Relaxed structures: CdS

The crystal structure of CdS was changed from wurtzite to zinc blende, NiAs type or rocksalt. The composition was held, and the atoms and the lattice relaxed within each structure's symmetry.

CdS (P63mc), relaxed in PBEsol (GPAW):
{"group": "P6_3mc", "cell": {"a": 4.118, "c": 6.703}, "sites": [["Cd", "2b", "1/3", "2/3", 0.0003], ["S", "2b", "1/3", "2/3", 0.3767]]}

CdS (P63mc), relaxed in r2SCAN+D4 (VASP):
{"group": "P6_3mc", "cell": {"a": 4.152, "c": 6.749}, "sites": [["Cd", "2b", "1/3", "2/3", 0.0001], ["S", "2b", "1/3", "2/3", 0.3769]]}

CdS (P63/mmc), relaxed in PBEsol (GPAW):
{"group": "P6_3/mmc", "cell": {"a": 3.806, "c": 6.355}, "sites": [["Cd", "2a", 0, 0, 0], ["S", "2c", "1/3", "2/3", 0.25]]}

CdS (P63/mmc), relaxed in r2SCAN+D4 (VASP):
{"group": "P6_3/mmc", "cell": {"a": 3.828, "c": 6.431}, "sites": [["Cd", "2a", 0, 0, 0], ["S", "2c", "1/3", "2/3", 0.25]]}

CdS (Fm-3m), relaxed in PBEsol (GPAW):
{"group": "Fm-3m", "cell": {"a": 5.391}, "sites": [["Cd", "4a", 0, 0, 0], ["S", "4b", 0, 0, 0.5]]}

CdS (Fm-3m), relaxed in r2SCAN+D4 (VASP):
{"group": "Fm-3m", "cell": {"a": 5.437}, "sites": [["Cd", "4a", 0, 0, 0], ["S", "4b", 0, 0, 0.5]]}
